Relaxed structures: B2NP

One point defect at a time was put into B2NP: B vacancy (4-fold site); N vacancy; N-on-P antisite. The perfect cell has 36 atoms. Its lattice was held, and the atoms relaxed.

A neutral B vacancy (4-fold site) in B2NP (P3m1), 36-atom cell, relaxed in PBEsol (GPAW):
{"group": "R3m", "cell": {"a": 8.629, "c": 14.561}, "sites": [["B", "3a", 0, 0, 0.0153], ["B", "3a", 0, 0, 0.3463], ["B", "9b", 0.2103, 0.1052, 0.8227], ["B", "9b", 0.2214, 0.4428, 0.1551], ["B", "9b", 0.2217, 0.4434, 0.8218], ["B", "18c", 0.0002, 0.3267, 0.6813], ["N", "3a", 0, 0, 0.1231], ["N", "3a", 0, 0, 0.4531], ["N", "3a", 0, 0, 0.798], ["N", "18c", 0.0002, 0.3361, 0.4555], ["P", "9b", 0.1982, 0.0991, 0.6227], ["P", "9b", 0.2221, 0.1111, 0.2906], ["P", "9b", 0.2222, 0.1111, 0.9583]]}

A neutral N vacancy in B2NP (P3m1), 36-atom cell, relaxed in PBEsol (GPAW):
{"group": "R3m", "cell": {"a": 8.629, "c": 14.561}, "sites": [["B", "3a", 0, 0, 0.0092], ["B", "3a", 0, 0, 0.3437], ["B", "3a", 0, 0, 0.799], ["B", "9b", 0.2165, 0.4329, 0.4844], ["B", "9b", 0.2209, 0.1104, 0.1517], ["B", "9b", 0.2212, 0.4424, 0.1518], ["B", "18c", 0.0043, 0.3374, 0.3453], ["N", "3a", 0, 0, 0.1182], ["N", "3a", 0, 0, 0.4506], ["N", "18c", 0.0064, 0.3351, 0.1195], ["P", "9b", 0.2009, 0.1005, 0.622], ["P", "9b", 0.2211, 0.1105, 0.2865], ["P", "9b", 0.2211, 0.4423, 0.6208]]}

A neutral N-on-P antisite in B2NP (P3m1), 36-atom cell, relaxed in PBEsol (GPAW):
{"group": "R3m", "cell": {"a": 8.629, "c": 14.561}, "sites": [["B", "3a", 0, 0, 0.0429], ["B", "3a", 0, 0, 0.3784], ["B", "3a", 0, 0, 0.7233], ["B", "9b", 0.098, 0.1961, 0.8939], ["B", "9b", 0.1098, 0.2196, 0.572], ["B", "9b", 0.1105, 0.2211, 0.2356], ["B", "18c", 0.001, 0.3336, 0.0445], ["N", "3a", 0, 0, 0.8526], ["N", "9b", 0.1084, 0.2168, 0.0073], ["N", "9b", 0.1097, 0.2193, 0.6827], ["N", "9b", 0.1105, 0.221, 0.3444], ["P", "3a", 0, 0, 0.1794], ["P", "3a", 0, 0, 0.5153], ["P", "18c", 0.0035, 0.3347, 0.5139]]}
